Computed properties of Au3GaBi2 (I4/mmm)

Au3GaBi2 was derived from Au3SnSb2 (I4/mmm) by replacing Sb by Bi, then replacing Sn by Ga.

We optimised the atoms and lattice with plane-wave r2SCAN in our DFT code, keeping the symmetry. For comparison we relaxed it with PBEsol (our DFT code), the machine-learned potential SevenNet-0 and OFR2 (VASP).

Computing times, on virtual CPUs of a shared AMD EPYC server
Method | k-points | One run
r2SCAN (our DFT code) | 8×8×8 | 55 s on 1 CPU
PBEsol (our DFT code) | 8×8×8 | 33 s on 1 CPU
r2SCAN+SOC (our DFT code) | 8×8×8 | 68 s on 2 CPUs
OFR2 (VASP) | 8×8×8 | not given
HSE06 (our DFT code) | 7×7×7 | 58 s on 8 CPUs
HSE12s (our DFT code) | 7×7×7 | 60 s on 8 CPUs
SevenNet-0 | n/a | under 1 s on 1 CPU
One run is the wall time to compute the 6-atom cell from scratch, at fixed geometry with those k-points, plus any analysis of its bands, orbitals and charges, which differs between methods.

A machine-learned potential finds that this structure, once disturbed, distorts and gains at least 32 meV per atom. OFR2 is an orbital-free form of r2SCAN, made for metals, which takes the density's Laplacian in place of the kinetic energy density. The density of states is a broadened average over interpolated bands, and can be 20% or more from the value at the Fermi level itself.

data_Au3GaBi2
_symmetry_space_group_name_H-M 'I4/mmm'
_symmetry_Int_Tables_number 139
_cell_length_a 4.108
_cell_length_b 4.108
_cell_length_c 16.918
_cell_angle_alpha 90
_cell_angle_beta 90
_cell_angle_gamma 90
loop_
_atom_site_label
_atom_site_fract_x
_atom_site_fract_y
_atom_site_fract_z
Ga1 0 0 0.5
Bi1 0 0 0.1698
Au1 0 0 0
Au2 0 0 0.3488

Method | Formation energy (eV/atom) | Volume per atom (Å³) | Density of states at E_F (states/eV per atom) | Highest phonon at Γ (cm⁻¹)
r2SCAN | 0.018 | 23.79 | 0.41 | 191
PBEsol | 0.003 | 23.14 | 0.42 | 201
SevenNet-0 | −0.012 | 24.74 | n/a | 210
OFR2 | −0.004 | 23.14 | 0.43 | n/a

It has no band gap in r2SCAN. It has none in HSE06 or HSE12s either.

At 0 K, r2SCAN finds it unstable, with imaginary vibration at the zone centre (down to 32i cm⁻¹).